Monoclinic CoRuPt2Ni4Si8 from first principles

This crystal was built from CoPtNi2Si4 (Pm; itself made from NiSi by substitution) by replacing 50% of the Co by Ru in an ordered pattern.

Structure relaxed by r2SCAN in the program VASP. Relaxed separately: PBEsol (VASP) and the machine-learned potential PET-OMat-S.

Computing times, on virtual CPUs of a shared Intel Xeon server
Method | k-points | One run
r2SCAN (VASP) | 6×6×6 | not given
r2SCAN (GPAW) | 6×6×6 | 31 min on 8 CPUs
PBEsol (VASP) | 6×6×6 | not given
MS2 (GPAW) | 6×6×6 | 35 min on 8 CPUs
PET-OMat-S | n/a | under 1 s on 1 CPU
One run is the wall time to compute the 16-atom cell from scratch, at fixed geometry with those k-points, plus any analysis of its bands, orbitals and charges, which differs between methods.

The properties listed below are for a state with no moment on Co or Ni. The density of states is a broadened average over interpolated bands, and can be 20% or more from the value at the Fermi level itself.

The crystal is monoclinic (Cm). Its primitive cell in POSCAR format:
CoRuPt2Ni4Si8
1.0
-5.2688 -3.3094 -0.0053
5.2688 -3.3094 0.0053
-0.0142 -3.3094 5.9487
Si Ru Co Ni Pt
8 1 1 4 2
Direct
0.0475 0.8807 0.5719
0.5551 0.3833 0.5616
0.7065 0.8882 0.4109
0.2009 0.3825 0.4109
0.1219 0.4376 0.9404
0.6254 0.9326 0.9419
0.6212 0.3055 0.0811
0.1133 0.7977 0.0811
0.3487 0.8447 0.3066
0.8524 0.3501 0.2975
0.593 0.5953 0.8069
0.0978 0.1001 0.8069
0.1535 0.1516 0.195
0.6609 0.6454 0.1937
0.4082 0.9096 0.6968
0.8936 0.3951 0.6968

Property | Method and value
Formation energy (eV/atom) | r2SCAN gives −0.535, PBEsol gives −0.633, PET-OMat-S gives −0.535
Volume per atom (Å³) | r2SCAN gives 12.97, PBEsol gives 12.84, PET-OMat-S gives 13.21
Density of states within 0.4 eV of E_F (states/eV per atom) | r2SCAN gives 0.32, PBEsol gives 0.35

It has no band gap in r2SCAN.

At 0 K, PET-OMat-S finds it unstable, with imaginary vibration at the zone centre (down to 45i cm⁻¹). Its r2SCAN energy of mixing from CoPtNi2Si4 and RuPtNi2Si4 in the Pm structure is +12 meV/atom.